Relaxed structures: B3N2P

Biaxial strain was applied to B3N2P in the (110) plane. Positive strain is tensile. Indices refer to the conventional cell of the ordered crystal (I-4m2). The atoms and the rest of the lattice relaxed, so that the only stress is the imposed one.

B3N2P (I-4m2), relaxed in r2SCAN (VASP):
{"group": "I-4m2", "cell": {"a": 2.785, "c": 11.865}, "sites": [["B", "2b", 0, 0, 0.5], ["B", "4e", 0, 0, 0.1457], ["N", "4f", 0, 0.5, 0.5724], ["P", "2c", 0, 0.5, 0.25]]}

B3N2P (I-4m2), relaxed in GAM (VASP):
{"group": "I-4m2", "cell": {"a": 2.782, "c": 11.94}, "sites": [["B", "2b", 0, 0, 0.5], ["B", "4e", 0, 0, 0.146], ["N", "4f", 0, 0.5, 0.5729], ["P", "2c", 0, 0.5, 0.25]]}

B3N2P (I-4m2), -1.5% biaxial strain in the (110) plane, relaxed in r2SCAN (VASP):
{"group": "F222", "cell": {"a": 3.879, "b": 3.964, "c": 11.687}, "sites": [["B", "4b", 0, 0, 0.5], ["B", "8g", 0, 0, 0.1454], ["N", "8h", 0.25, 0.25, 0.0722], ["P", "4d", 0.25, 0.25, 0.75]]}

B3N2P (I-4m2), -1.5% biaxial strain in the (110) plane, relaxed in PBEsol (Quantum ESPRESSO):
{"group": "F222", "cell": {"a": 3.863, "b": 3.95, "c": 11.682}, "sites": [["B", "4b", 0, 0, 0.5], ["B", "8g", 0, 0, 0.1444], ["N", "8h", 0.25, 0.25, 0.0721], ["P", "4d", 0.25, 0.25, 0.75]]}

B3N2P (I-4m2), -1.5% biaxial strain in the (110) plane, relaxed in GAM (VASP):
{"group": "F222", "cell": {"a": 3.876, "b": 3.957, "c": 11.761}, "sites": [["B", "4b", 0, 0, 0.5], ["B", "8g", 0, 0, 0.1456], ["N", "8h", 0.25, 0.25, 0.0727], ["P", "4d", 0.25, 0.25, 0.75]]}

B3N2P (I-4m2), -0.75% biaxial strain in the (110) plane, relaxed in r2SCAN (VASP):
{"group": "F222", "cell": {"a": 3.909, "b": 3.951, "c": 11.776}, "sites": [["B", "4b", 0, 0, 0.5], ["B", "8g", 0, 0, 0.1456], ["N", "8h", 0.25, 0.25, 0.0723], ["P", "4d", 0.25, 0.25, 0.75]]}

B3N2P (I-4m2), -0.75% biaxial strain in the (110) plane, relaxed in PBEsol (Quantum ESPRESSO):
{"group": "F222", "cell": {"a": 3.892, "b": 3.935, "c": 11.771}, "sites": [["B", "4b", 0, 0, 0.5], ["B", "8g", 0, 0, 0.1446], ["N", "8h", 0.25, 0.25, 0.0721], ["P", "4d", 0.25, 0.25, 0.75]]}

B3N2P (I-4m2), -0.75% biaxial strain in the (110) plane, relaxed in GAM (VASP):
{"group": "F222", "cell": {"a": 3.905, "b": 3.946, "c": 11.85}, "sites": [["B", "4b", 0, 0, 0.5], ["B", "8g", 0, 0, 0.1458], ["N", "8h", 0.25, 0.25, 0.0728], ["P", "4d", 0.25, 0.25, 0.75]]}

B3N2P (I-4m2), +0.75% biaxial strain in the (110) plane, relaxed in r2SCAN (VASP):
{"group": "F222", "cell": {"a": 3.925, "b": 3.968, "c": 11.954}, "sites": [["B", "4b", 0, 0, 0.5], ["B", "8g", 0, 0, 0.1459], ["N", "8h", 0.25, 0.25, 0.5725], ["P", "4c", 0.25, 0.25, 0.25]]}

B3N2P (I-4m2), +0.75% biaxial strain in the (110) plane, relaxed in PBEsol (Quantum ESPRESSO):
{"group": "F222", "cell": {"a": 3.907, "b": 3.951, "c": 11.949}, "sites": [["B", "4b", 0, 0, 0.5], ["B", "8g", 0, 0, 0.1449], ["N", "8h", 0.25, 0.25, 0.5723], ["P", "4c", 0.25, 0.25, 0.25]]}

B3N2P (I-4m2), +0.75% biaxial strain in the (110) plane, relaxed in GAM (VASP):
{"group": "F222", "cell": {"a": 3.923, "b": 3.964, "c": 12.029}, "sites": [["B", "4b", 0, 0, 0.5], ["B", "8g", 0, 0, 0.1462], ["N", "8h", 0.25, 0.25, 0.573], ["P", "4c", 0.25, 0.25, 0.25]]}

B3N2P (I-4m2), +1.5% biaxial strain in the (110) plane, relaxed in r2SCAN (VASP):
{"group": "F222", "cell": {"a": 3.913, "b": 3.997, "c": 12.043}, "sites": [["B", "4b", 0, 0, 0.5], ["B", "8g", 0, 0, 0.1461], ["N", "8h", 0.25, 0.25, 0.5725], ["P", "4c", 0.25, 0.25, 0.25]]}

B3N2P (I-4m2), +1.5% biaxial strain in the (110) plane, relaxed in PBEsol (Quantum ESPRESSO):
{"group": "F222", "cell": {"a": 3.892, "b": 3.98, "c": 12.038}, "sites": [["B", "4b", 0, 0, 0.5], ["B", "8g", 0, 0, 0.145], ["N", "8h", 0.25, 0.25, 0.5724], ["P", "4c", 0.25, 0.25, 0.25]]}

B3N2P (I-4m2), +1.5% biaxial strain in the (110) plane, relaxed in GAM (VASP):
{"group": "F222", "cell": {"a": 3.912, "b": 3.994, "c": 12.119}, "sites": [["B", "4b", 0, 0, 0.5], ["B", "8g", 0, 0, 0.1464], ["N", "8h", 0.25, 0.25, 0.573], ["P", "4c", 0.25, 0.25, 0.25]]}

B3N2P (I-4m2), +1.5% biaxial strain in the (110) plane, other dimensions held, relaxed in r2SCAN (VASP):
{"group": "F222", "cell": {"a": 3.938, "b": 3.997, "c": 12.043}, "sites": [["B", "4b", 0, 0, 0.5], ["B", "8g", 0, 0, 0.1462], ["N", "8h", 0.25, 0.25, 0.5725], ["P", "4c", 0.25, 0.25, 0.25]]}

B3N2P (I-4m2), +1.5% biaxial strain in the (110) plane, other dimensions held, relaxed in PBEsol (Quantum ESPRESSO):
{"group": "F222", "cell": {"a": 3.921, "b": 3.98, "c": 12.038}, "sites": [["B", "4b", 0, 0, 0.5], ["B", "8g", 0, 0, 0.1451], ["N", "8h", 0.25, 0.25, 0.5724], ["P", "4c", 0.25, 0.25, 0.25]]}

B3N2P (I-4m2), +1.5% biaxial strain in the (110) plane, other dimensions held, relaxed in GAM (VASP):
{"group": "F222", "cell": {"a": 3.935, "b": 3.994, "c": 12.119}, "sites": [["B", "4b", 0, 0, 0.5], ["B", "8g", 0, 0, 0.1465], ["N", "8h", 0.25, 0.25, 0.573], ["P", "4c", 0.25, 0.25, 0.25]]}
